Relaxed structures: Sc5AsSe4

One point defect at a time was put into Sc5AsSe4: Sc vacancy (site 2 of 3); As-on-Se antisite (site 1 of 2). The perfect cell has 30 atoms. Its lattice was held, and the atoms relaxed.

A neutral Sc vacancy (site 2 of 3) in Sc5AsSe4 (Immm), 30-atom cell, relaxed in r2SCAN:
29
Lattice="-3.8686 5.4522 0 7.7372 5.4522 0 1.9343 -2.7261 -9.6719" pbc="T T T"
As 1.925 0 -9.669
As 1.934 5.452 -9.663
As 5.812 5.452 -9.669
Sc -1.934 2.726 -9.647
Sc 0 0 -7.784
Sc 3.861 -0.024 -7.805
Sc 3.876 5.476 -7.805
Se -0.006 2.718 -7.724
Se 3.869 2.726 -7.705
Se 7.743 2.735 -7.724
Se 1.939 0.008 -5.812
Sc 5.857 2.701 -5.791
Sc 1.88 2.751 -5.791
Se 5.798 5.444 -5.812
Se 1.934 5.452 -5.822
Sc 0 0 -3.926
Se -0.001 2.716 -3.854
Se 3.869 2.726 -3.868
Sc -0.004 5.425 -3.9
Sc 3.873 5.48 -3.9
Se 3.869 8.188 -3.854
Se -1.943 5.454 -1.955
Se 1.934 5.452 -1.966
Se 5.811 5.451 -1.955
Sc -1.934 2.726 -1.872
Sc 1.927 2.718 -1.843
Sc 1.941 8.186 -1.843
Sc 0.002 5.448 -0.006
Sc 3.867 5.456 -0.006

A neutral Sc vacancy (site 2 of 3) in Sc5AsSe4 (Immm), 30-atom cell, relaxed in PBEsol:
29
Lattice="-3.8233 5.3887 0 7.6466 5.3887 0 1.9117 -2.6943 -9.5491" pbc="T T T"
As 1.903 0.002 -9.547
Sc -1.912 2.694 -9.53
Sc 1.905 2.692 -9.546
Sc 5.742 2.696 -9.546
As 1.912 5.389 -9.547
As 5.744 5.387 -9.547
Sc 0 0 -7.674
Sc 3.819 -0.019 -7.696
Sc 3.828 5.407 -7.696
Se -0.027 2.687 -7.606
Se 3.823 2.694 -7.614
Se 7.674 2.702 -7.606
Se 1.919 -0.027 -5.737
Sc 1.872 2.702 -5.721
Sc 5.774 2.687 -5.721
Se 1.912 5.389 -5.746
Se 5.728 5.416 -5.737
Sc 0 0 -3.863
Se -0.023 2.687 -3.832
Se 3.823 2.694 -3.818
Sc -0.001 5.369 -3.841
Sc 3.825 5.408 -3.841
Se 3.846 8.091 -3.832
Sc -1.912 2.694 -1.861
Se -1.919 5.391 -1.924
Se 1.912 5.389 -1.928
Se 5.742 5.386 -1.924
Sc 1.9 2.69 -1.846
Sc 1.923 8.087 -1.846

A neutral As-on-Se antisite (site 1 of 2) in Sc5AsSe4 (Immm), 30-atom cell, relaxed in r2SCAN:
30
Lattice="-3.8686 5.4522 0 7.7372 5.4522 0 1.9343 -2.7261 -9.6719" pbc="T T T"
Sc -1.892 2.721 -9.63
Sc 1.892 2.731 -9.63
Sc 3.876 -0.057 -7.817
Sc -0.007 0.057 -7.817
Sc 3.869 5.452 -7.819
As 0 2.726 -7.733
Se 3.878 2.712 -7.714
Se 7.728 2.74 -7.714
Se 1.934 0 -5.802
Sc -1.87 2.707 -5.839
Sc 1.87 2.745 -5.839
Sc 5.803 2.726 -5.764
Se 5.792 5.443 -5.819
Se 1.945 5.462 -5.819
Se 3.851 2.724 -3.864
Sc 0.03 5.444 -3.884
Sc 3.869 5.452 -3.877
Sc 7.707 5.461 -3.884
Se 3.886 8.18 -3.864
Se 0 2.726 -3.844
Se -1.934 5.452 -1.968
Sc 1.936 2.727 -1.852
Se 1.927 5.454 -1.94
Se 5.811 5.45 -1.94
Sc 1.934 8.178 -1.855
Sc 5.801 8.177 -1.852
As 0 2.726 -0.003
As 3.873 2.731 -0.004
Sc 3.869 5.452 -0.018
As 3.864 8.173 -0.004

A neutral As-on-Se antisite (site 1 of 2) in Sc5AsSe4 (Immm), 30-atom cell, relaxed in PBEsol:
30
Lattice="-3.8233 5.3887 0 7.6466 5.3887 0 1.9117 -2.6943 -9.5491" pbc="T T T"
Sc -1.879 2.69 -9.517
Sc 1.879 2.698 -9.517
Sc -0.006 0.045 -7.7
Sc 3.83 -0.045 -7.7
Sc 3.823 5.389 -7.703
As 0 2.694 -7.636
Se 3.831 2.682 -7.622
Se 7.639 2.707 -7.622
Sc -1.862 2.68 -5.755
Sc 1.862 2.709 -5.755
Se 1.912 0 -5.731
Sc 5.735 2.694 -5.696
Se 1.921 5.396 -5.745
Se 5.725 5.381 -5.745
Se 0 2.694 -3.797
Se 3.806 2.693 -3.815
Sc 0.024 5.383 -3.833
Sc 3.823 5.389 -3.825
Sc 7.622 5.394 -3.833
Se 3.84 8.084 -3.815
Se -1.912 5.389 -1.937
Se 1.904 5.39 -1.912
Se 5.743 5.387 -1.912
Sc 1.912 8.083 -1.854
Sc 1.913 2.696 -1.845
Sc 5.734 8.081 -1.845
As 0 2.694 -0.001
As 3.828 2.698 -0.004
Sc 3.823 5.389 -0.014
As 3.819 8.079 -0.004
